Relaxed structures: AlB4NP4

Hydrostatic pressure was applied to AlB4NP4. The atoms and the lattice relaxed at each pressure.

AlB4NP4 (R3m), unstable to distortion according to a learned potential, relaxed in LDA (our DFT code) (doubtful: the k-mesh, or the interpolation on it, may be too coarse):
{"group": "R3m", "cell": {"a": 3.097, "c": 41.056}, "sites": [["Al", "3a", 0, 0, 0.9958], ["B", "3a", 0, 0, 0.1907], ["B", "3a", 0, 0, 0.4111], ["B", "3a", 0, 0, 0.5886], ["B", "3a", 0, 0, 0.8074], ["N", "3a", 0, 0, 0.1526], ["P", "3a", 0, 0, 0.3637], ["P", "3a", 0, 0, 0.5414], ["P", "3a", 0, 0, 0.7603], ["P", "3a", 0, 0, 0.9384]]}

AlB4NP4 (R3m), at 5 GPa, relaxed in r2SCAN (our DFT code) (doubtful: the k-mesh, or the interpolation on it, may be too coarse):
{"group": "R3m", "cell": {"a": 3.152, "c": 40.404}, "sites": [["Al", "3a", 0, 0, 0.0024], ["B", "3a", 0, 0, 0.1933], ["B", "3a", 0, 0, 0.4101], ["B", "3a", 0, 0, 0.59], ["B", "3a", 0, 0, 0.8089], ["N", "3a", 0, 0, 0.8477], ["P", "3a", 0, 0, 0.0604], ["P", "3a", 0, 0, 0.2409], ["P", "3a", 0, 0, 0.4582], ["P", "3a", 0, 0, 0.6381]]}

AlB4NP4 (R3m), at 5 GPa, relaxed in PBEsol (VASP) (doubtful: the k-mesh, or the interpolation on it, may be too coarse):
{"group": "R3m", "cell": {"a": 3.07, "c": 41.207}, "sites": [["Al", "3a", 0, 0, 0.9951], ["B", "3a", 0, 0, 0.1906], ["B", "3a", 0, 0, 0.4113], ["B", "3a", 0, 0, 0.5883], ["B", "3a", 0, 0, 0.8076], ["N", "3a", 0, 0, 0.1525], ["P", "3a", 0, 0, 0.3643], ["P", "3a", 0, 0, 0.5415], ["P", "3a", 0, 0, 0.7606], ["P", "3a", 0, 0, 0.9381]]}

AlB4NP4 (R3m), at 5 GPa, relaxed in LDA (our DFT code) (doubtful: the k-mesh, or the interpolation on it, may be too coarse):
{"group": "R3m", "cell": {"a": 3.05, "c": 40.946}, "sites": [["Al", "3a", 0, 0, 0.0049], ["B", "3a", 0, 0, 0.1923], ["B", "3a", 0, 0, 0.4117], ["B", "3a", 0, 0, 0.5887], ["B", "3a", 0, 0, 0.8094], ["N", "3a", 0, 0, 0.8474], ["P", "3a", 0, 0, 0.0619], ["P", "3a", 0, 0, 0.2393], ["P", "3a", 0, 0, 0.4585], ["P", "3a", 0, 0, 0.6357]]}

AlB4NP4 (R3m), at 5 GPa, relaxed in HISS (our DFT code) (doubtful: the k-mesh, or the interpolation on it, may be too coarse):
{"group": "R3m", "cell": {"a": 3.134, "c": 40.153}, "sites": [["Al", "3a", 0, 0, 0.0022], ["B", "3a", 0, 0, 0.1932], ["B", "3a", 0, 0, 0.4101], ["B", "3a", 0, 0, 0.59], ["B", "3a", 0, 0, 0.809], ["N", "3a", 0, 0, 0.8478], ["P", "3a", 0, 0, 0.0604], ["P", "3a", 0, 0, 0.241], ["P", "3a", 0, 0, 0.4583], ["P", "3a", 0, 0, 0.6381]]}

AlB4NP4 (R3m), at 10 GPa, relaxed in r2SCAN (our DFT code) (doubtful: the k-mesh, or the interpolation on it, may be too coarse):
{"group": "R3m", "cell": {"a": 3.077, "c": 40.671}, "sites": [["Al", "3a", 0, 0, 0.9959], ["B", "3a", 0, 0, 0.1909], ["B", "3a", 0, 0, 0.4107], ["B", "3a", 0, 0, 0.589], ["B", "3a", 0, 0, 0.8072], ["N", "3a", 0, 0, 0.1524], ["P", "3a", 0, 0, 0.3633], ["P", "3a", 0, 0, 0.5417], ["P", "3a", 0, 0, 0.76], ["P", "3a", 0, 0, 0.9389]]}

AlB4NP4 (R3m), at 10 GPa, relaxed in PBEsol (VASP) (doubtful: the k-mesh, or the interpolation on it, may be too coarse):
{"group": "R3m", "cell": {"a": 3.038, "c": 40.936}, "sites": [["Al", "3a", 0, 0, 0.0051], ["B", "3a", 0, 0, 0.1923], ["B", "3a", 0, 0, 0.4117], ["B", "3a", 0, 0, 0.5888], ["B", "3a", 0, 0, 0.8094], ["N", "3a", 0, 0, 0.8476], ["P", "3a", 0, 0, 0.0618], ["P", "3a", 0, 0, 0.2393], ["P", "3a", 0, 0, 0.4584], ["P", "3a", 0, 0, 0.6357]]}

AlB4NP4 (R3m), at 10 GPa, relaxed in LDA (our DFT code) (doubtful: the k-mesh, or the interpolation on it, may be too coarse):
{"group": "R3m", "cell": {"a": 3.019, "c": 40.691}, "sites": [["Al", "3a", 0, 0, 0.005], ["B", "3a", 0, 0, 0.1923], ["B", "3a", 0, 0, 0.4117], ["B", "3a", 0, 0, 0.5888], ["B", "3a", 0, 0, 0.8094], ["N", "3a", 0, 0, 0.8476], ["P", "3a", 0, 0, 0.0618], ["P", "3a", 0, 0, 0.2393], ["P", "3a", 0, 0, 0.4584], ["P", "3a", 0, 0, 0.6357]]}

AlB4NP4 (R3m), at 10 GPa, relaxed in HISS (our DFT code) (doubtful: the k-mesh, or the interpolation on it, may be too coarse):
{"group": "R3m", "cell": {"a": 3.103, "c": 39.891}, "sites": [["Al", "3a", 0, 0, 0.0024], ["B", "3a", 0, 0, 0.1931], ["B", "3a", 0, 0, 0.4101], ["B", "3a", 0, 0, 0.59], ["B", "3a", 0, 0, 0.809], ["N", "3a", 0, 0, 0.8479], ["P", "3a", 0, 0, 0.0604], ["P", "3a", 0, 0, 0.2409], ["P", "3a", 0, 0, 0.4582], ["P", "3a", 0, 0, 0.638]]}

AlB4NP4 (R3m), at 10 GPa, relaxed in HSE06 (our DFT code) (doubtful: the k-mesh, or the interpolation on it, may be too coarse):
{"group": "R3m", "cell": {"a": 3.061, "c": 40.65}, "sites": [["Al", "3a", 0, 0, 0.0042], ["B", "3a", 0, 0, 0.1926], ["B", "3a", 0, 0, 0.4112], ["B", "3a", 0, 0, 0.5892], ["B", "3a", 0, 0, 0.8093], ["N", "3a", 0, 0, 0.8476], ["P", "3a", 0, 0, 0.0613], ["P", "3a", 0, 0, 0.2398], ["P", "3a", 0, 0, 0.4584], ["P", "3a", 0, 0, 0.6364]]}

AlB4NP4 (R3m), at 20 GPa, relaxed in r2SCAN (our DFT code) (doubtful: the k-mesh, or the interpolation on it, may be too coarse):
{"group": "R3m", "cell": {"a": 3.003, "c": 40.467}, "sites": [["Al", "3a", 0, 0, 0.0051], ["B", "3a", 0, 0, 0.1925], ["B", "3a", 0, 0, 0.4115], ["B", "3a", 0, 0, 0.589], ["B", "3a", 0, 0, 0.8093], ["N", "3a", 0, 0, 0.8477], ["P", "3a", 0, 0, 0.0615], ["P", "3a", 0, 0, 0.2395], ["P", "3a", 0, 0, 0.4583], ["P", "3a", 0, 0, 0.6358]]}

AlB4NP4 (R3m), at 20 GPa, relaxed in PBEsol (VASP) (doubtful: the k-mesh, or the interpolation on it, may be too coarse):
{"group": "R3m", "cell": {"a": 2.938, "c": 41.346}, "sites": [["Al", "3a", 0, 0, 0.0073], ["B", "3a", 0, 0, 0.1917], ["B", "3a", 0, 0, 0.4132], ["B", "3a", 0, 0, 0.5877], ["B", "3a", 0, 0, 0.8101], ["N", "3a", 0, 0, 0.8475], ["P", "3a", 0, 0, 0.0628], ["P", "3a", 0, 0, 0.2379], ["P", "3a", 0, 0, 0.4584], ["P", "3a", 0, 0, 0.6334]]}

AlB4NP4 (R3m), at 20 GPa, relaxed in LDA (our DFT code) (doubtful: the k-mesh, or the interpolation on it, may be too coarse):
{"group": "R3m", "cell": {"a": 2.925, "c": 41.023}, "sites": [["Al", "3a", 0, 0, 0.0072], ["B", "3a", 0, 0, 0.1917], ["B", "3a", 0, 0, 0.4131], ["B", "3a", 0, 0, 0.5878], ["B", "3a", 0, 0, 0.81], ["N", "3a", 0, 0, 0.8475], ["P", "3a", 0, 0, 0.0627], ["P", "3a", 0, 0, 0.238], ["P", "3a", 0, 0, 0.4584], ["P", "3a", 0, 0, 0.6336]]}

AlB4NP4 (R3m), at 20 GPa, relaxed in HISS (our DFT code) (doubtful: the k-mesh, or the interpolation on it, may be too coarse):
{"group": "R3m", "cell": {"a": 3.001, "c": 40.084}, "sites": [["Al", "3a", 0, 0, 0.0044], ["B", "3a", 0, 0, 0.1925], ["B", "3a", 0, 0, 0.4112], ["B", "3a", 0, 0, 0.5892], ["B", "3a", 0, 0, 0.8093], ["N", "3a", 0, 0, 0.8478], ["P", "3a", 0, 0, 0.0611], ["P", "3a", 0, 0, 0.2398], ["P", "3a", 0, 0, 0.4583], ["P", "3a", 0, 0, 0.6363]]}

AlB4NP4 (R3m), at 20 GPa, relaxed in HSE06 (our DFT code) (doubtful: the k-mesh, or the interpolation on it, may be too coarse):
{"group": "R3m", "cell": {"a": 2.994, "c": 40.387}, "sites": [["Al", "3a", 0, 0, 0.995], ["B", "3a", 0, 0, 0.1906], ["B", "3a", 0, 0, 0.411], ["B", "3a", 0, 0, 0.5884], ["B", "3a", 0, 0, 0.8077], ["N", "3a", 0, 0, 0.1523], ["P", "3a", 0, 0, 0.3642], ["P", "3a", 0, 0, 0.5417], ["P", "3a", 0, 0, 0.7606], ["P", "3a", 0, 0, 0.9386]]}
